Relaxed structures: InAlN2

One point defect at a time was put into InAlN2: N vacancy (site 2 of 4); In vacancy (site 1 of 2); N interstitial. The perfect cell has 32 atoms. Its lattice was held, and the atoms relaxed.

A neutral N vacancy (site 2 of 4) in InAlN2 (Pmn21), 32-atom cell, spin-polarized, relaxed in r2SCAN:
31
Lattice="3.2899 0 5.3687 -3.2899 0 5.3687 0 -11.5717 0" pbc="T T T"
N 0 -5.567 1.905
N 0 -10.812 2.143
In 0 -3.528 2.731
In -1.636 -0.486 2.7
In 1.636 -0.486 2.7
Al 0 -9.053 2.773
N -1.643 -6.007 4.582
N 1.643 -6.007 4.582
N 0 -9.064 4.668
N -1.656 -0.746 4.823
N 1.656 -0.746 4.823
N 0 -3.429 4.911
In -1.822 -8.095 5.313
In 1.822 -8.095 5.313
Al 0 -5.291 5.343
In 0 -11.104 5.361
Al -1.649 -2.528 5.42
Al 1.649 -2.528 5.42
N 0 -5.565 7.277
N -1.646 -2.461 7.289
N 1.646 -2.461 7.289
N 0 -10.825 7.514
N -1.644 -8.156 7.612
N 1.644 -8.156 7.612
Al 0 -9.026 7.811
Al -1.644 -6.288 8.024
Al 1.644 -6.288 8.024
In 0 -3.525 8.091
N 0 -3.426 10.273
In 0 -11.005 10.712
Al 0 -5.278 10.708

A neutral N vacancy (site 2 of 4) in InAlN2 (Pmn21), 32-atom cell, spin-polarized, relaxed in PBEsol:
31
Lattice="3.2906 0 5.3679 -3.2906 0 5.3679 0 -11.5538 0" pbc="T T T"
N 0 -5.555 1.909
N 0 -10.802 2.133
In 0 -3.52 2.731
In -1.634 -0.485 2.702
In 1.634 -0.485 2.702
Al 0 -9.04 2.766
N -1.644 -6.005 4.587
N 1.644 -6.005 4.587
N 0 -9.053 4.667
N -1.658 -0.734 4.822
N 1.658 -0.734 4.822
N 0 -3.422 4.905
In -1.82 -8.089 5.313
In 1.82 -8.089 5.313
Al 0 -5.287 5.346
In 0 -11.086 5.367
Al -1.649 -2.524 5.414
Al 1.649 -2.524 5.414
N 0 -5.553 7.28
N -1.646 -2.457 7.289
N 1.646 -2.457 7.289
N 0 -10.815 7.52
N -1.649 -8.143 7.598
N 1.649 -8.143 7.598
Al 0 -9.01 7.814
Al -1.644 -6.275 8.025
Al 1.644 -6.275 8.025
In 0 -3.517 8.091
N 0 -3.419 10.266
In 0 -10.984 10.711
Al 0 -5.274 10.709

A neutral N vacancy (site 2 of 4) in InAlN2 (Pmn21), 32-atom cell, spin-polarized, relaxed in r2SCAN+D4 (doubtful):
31
Lattice="3.2816 0 5.3561 -3.2816 0 5.3561 0 -11.5377 0" pbc="T T T"
N 0 -5.555 1.906
N 0 -10.771 2.11
In 0 -3.523 2.719
In -1.627 -0.488 2.668
In 1.627 -0.488 2.668
Al 0 -9.023 2.779
N -1.635 -5.979 4.577
N 1.635 -5.979 4.577
N 0 -9.023 4.672
N -1.653 -0.746 4.791
N 1.653 -0.746 4.791
N 0 -3.414 4.892
In 0 -11.072 5.325
In -1.822 -8.047 5.345
In 1.822 -8.047 5.345
Al 0 -5.269 5.333
Al -1.646 -2.52 5.396
Al 1.646 -2.52 5.396
N 0 -5.55 7.262
N -1.643 -2.46 7.261
N 1.643 -2.46 7.261
N 0 -10.817 7.457
N -1.628 -8.141 7.632
N 1.628 -8.141 7.632
Al 0 -9.037 7.84
Al -1.637 -6.272 8.02
Al 1.637 -6.272 8.02
In 0 -3.516 8.068
N 0 -3.415 10.242
In 0 -10.96 10.641
Al 0 -5.262 10.687

A neutral In vacancy (site 1 of 2) in InAlN2 (Pmn21), 32-atom cell, spin-polarized, relaxed in r2SCAN:
31
Lattice="3.2899 0 5.3687 -3.2899 0 5.3687 0 -11.5717 0" pbc="T T T"
N 0.006 -5.573 1.9
N -0.011 -10.839 2.102
Al -0.026 -9.062 2.696
In 0.005 -3.529 2.71
In 1.645 -0.467 2.686
N -1.645 -5.839 4.519
N 0.071 -9.13 4.56
N 1.645 -5.981 4.596
N 1.645 -0.763 4.802
N -1.645 -0.749 4.794
N -0.008 -3.428 4.892
In -0.004 -11.083 5.356
In 1.645 -8.005 5.397
Al 0.024 -5.273 5.36
Al 3.266 -5.273 5.36
Al -1.645 -2.517 5.407
Al 1.645 -2.527 5.402
N -0.006 -5.573 7.269
N -1.645 -2.458 7.276
N 1.645 -2.484 7.27
N 0.011 -10.839 7.47
N 1.645 -8.152 7.575
N -1.645 -8.185 7.788
Al -1.645 -6.314 8.025
Al 1.645 -6.32 8
In 1.645 -0.497 8.038
Al 0.026 -9.062 8.064
In -0.005 -3.529 8.079
N -0.071 -9.13 9.929
N 0.008 -3.428 10.261
In 0.004 -11.083 10.725

A neutral In vacancy (site 1 of 2) in InAlN2 (Pmn21), 32-atom cell, spin-polarized, relaxed in PBEsol:
31
Lattice="3.2906 0 5.3679 -3.2906 0 5.3679 0 -11.5538 0" pbc="T T T"
N 0.007 -5.565 1.897
N -0.01 -10.832 2.103
Al -0.022 -9.041 2.693
In 0.003 -3.538 2.713
In 1.645 -0.478 2.688
N -1.645 -5.824 4.514
N 0.081 -9.117 4.561
N 1.645 -5.968 4.591
N 1.645 -0.752 4.804
N -1.645 -0.738 4.796
N -0.004 -3.41 4.887
Al 0.004 -5.275 5.347
In -0.004 -11.057 5.357
In 1.645 -7.98 5.396
Al -1.645 -2.52 5.404
Al 1.645 -2.528 5.402
N -0.007 -5.565 7.265
N -1.645 -2.46 7.28
N 1.645 -2.481 7.277
N 0.01 -10.832 7.471
N 1.645 -8.141 7.57
N -1.645 -8.173 7.779
Al -1.645 -6.302 8.017
Al 1.645 -6.301 8.022
In 1.645 -0.504 8.041
Al 0.022 -9.041 8.061
In -0.003 -3.538 8.081
N -0.081 -9.117 9.929
N 0.004 -3.41 10.255
In 0.004 -11.057 10.725
Al -0.004 -5.275 10.715

A neutral In vacancy (site 1 of 2) in InAlN2 (Pmn21), 32-atom cell, spin-polarized, relaxed in r2SCAN+D4:
31
Lattice="3.2816 0 5.3561 -3.2816 0 5.3561 0 -11.5377 0" pbc="T T T"
N 0.006 -5.559 1.895
N -0.011 -10.808 2.098
Al -0.027 -9.035 2.689
In 0.005 -3.522 2.706
In 1.641 -0.467 2.68
N -1.641 -5.826 4.509
N 0.065 -9.096 4.552
N 1.641 -5.962 4.582
N 1.641 -0.758 4.793
N -1.641 -0.747 4.783
N -0.008 -3.418 4.881
In -0.005 -11.047 5.344
Al 0.023 -5.26 5.347
Al 3.258 -5.26 5.347
In 1.641 -7.979 5.385
Al -1.641 -2.51 5.395
Al 1.641 -2.52 5.389
N -0.006 -5.559 7.251
N -1.641 -2.453 7.26
N 1.641 -2.479 7.254
N 0.011 -10.808 7.454
N 1.641 -8.128 7.555
N -1.641 -8.163 7.765
Al 0.027 -9.035 8.045
Al -1.641 -6.296 8.003
Al 1.641 -6.302 7.982
In 1.641 -0.497 8.019
In -0.005 -3.522 8.062
N -0.065 -9.096 9.908
N 0.008 -3.418 10.237
In 0.005 -11.047 10.7

A neutral N interstitial in InAlN2 (Pmn21), 32-atom cell, spin-polarized, relaxed in r2SCAN:
33
Lattice="3.2899 0 5.3687 -3.2899 0 5.3687 0 -11.5717 0" pbc="T T T"
N 0.032 -10.296 1.779
N 0.032 -5.553 1.872
Al 0.032 -8.719 2.703
In 0.032 -3.535 2.687
N 0.032 -11.241 2.751
N 0.032 -8.973 4.542
N -1.623 -5.966 4.539
N 1.688 -5.966 4.539
N 0.032 -3.411 4.838
N -1.659 -0.785 4.813
N 1.724 -0.785 4.813
In 0.032 -11.06 5.12
In -1.641 -8.005 5.346
In 1.705 -8.005 5.346
Al -3.258 -5.26 5.317
Al 0.032 -5.251 5.284
Al -1.616 -2.55 5.373
Al 1.681 -2.55 5.373
N 0.032 -5.543 7.202
N -1.584 -2.579 7.229
N 1.648 -2.579 7.229
N 0.032 -10.821 7.346
N -1.574 -8.045 7.513
N 1.638 -8.045 7.513
Al 0.032 -9.015 7.981
Al -1.586 -6.239 7.978
Al 1.65 -6.239 7.978
In -1.451 -0.66 8.015
In 1.516 -0.66 8.015
In 0.032 -3.604 8.086
N 0.032 -9.05 9.831
N 0.032 -3.43 10.238
In 0.032 -11.044 10.56

A neutral N interstitial in InAlN2 (Pmn21), 32-atom cell, spin-polarized, relaxed in PBEsol:
33
Lattice="3.2906 0 5.3679 -3.2906 0 5.3679 0 -11.5538 0" pbc="T T T"
N 0.032 -10.285 1.786
N 0.032 -5.546 1.875
Al 0.032 -8.697 2.698
In 0.032 -3.532 2.688
N 0.032 -11.226 2.751
N 0.032 -8.958 4.543
N -1.624 -5.956 4.54
N 1.688 -5.956 4.54
N 0.032 -3.402 4.832
N -1.661 -0.775 4.813
N 1.725 -0.775 4.813
In 0.032 -11.04 5.124
In -1.641 -7.992 5.344
In 1.706 -7.992 5.344
Al -3.259 -5.255 5.318
Al 0.032 -5.246 5.283
Al -1.617 -2.546 5.368
Al 1.681 -2.546 5.368
N 0.032 -5.533 7.201
N -1.584 -2.581 7.229
N 1.648 -2.581 7.229
N 0.032 -10.816 7.342
N -1.571 -8.034 7.503
N 1.635 -8.034 7.503
Al 0.032 -9.005 7.972
Al -1.585 -6.226 7.978
Al 1.649 -6.226 7.978
In -1.449 -0.665 8.022
In 1.513 -0.665 8.022
In 0.032 -3.601 8.088
N 0.032 -9.03 9.828
N 0.032 -3.423 10.232
In 0.032 -11.018 10.566

A neutral N interstitial in InAlN2 (Pmn21), 32-atom cell, spin-polarized, relaxed in r2SCAN+D4:
33
Lattice="3.2816 0 5.3561 -3.2816 0 5.3561 0 -11.5377 0" pbc="T T T"
N 0.032 -10.263 1.77
N 0.032 -5.538 1.867
N 0.032 -11.205 2.745
Al 0.032 -8.693 2.699
In 0.032 -3.526 2.682
N 0.032 -8.946 4.534
N -1.619 -5.947 4.528
N 1.683 -5.947 4.528
N 0.032 -3.401 4.826
N -1.654 -0.782 4.801
N 1.718 -0.782 4.801
In 0.032 -11.026 5.109
In -1.638 -7.981 5.335
In 1.702 -7.981 5.335
Al -3.25 -5.245 5.305
Al 0.032 -5.237 5.271
Al -1.612 -2.544 5.361
Al 1.676 -2.544 5.361
N 0.032 -5.528 7.184
N -1.579 -2.574 7.212
N 1.643 -2.574 7.212
N 0.032 -10.789 7.328
N -1.569 -8.022 7.496
N 1.634 -8.022 7.496
Al 0.032 -8.988 7.961
Al -1.582 -6.22 7.96
Al 1.646 -6.22 7.96
In -1.448 -0.658 7.995
In 1.512 -0.658 7.995
In 0.032 -3.595 8.07
N 0.032 -9.022 9.807
N 0.032 -3.42 10.214
In 0.032 -11.011 10.531
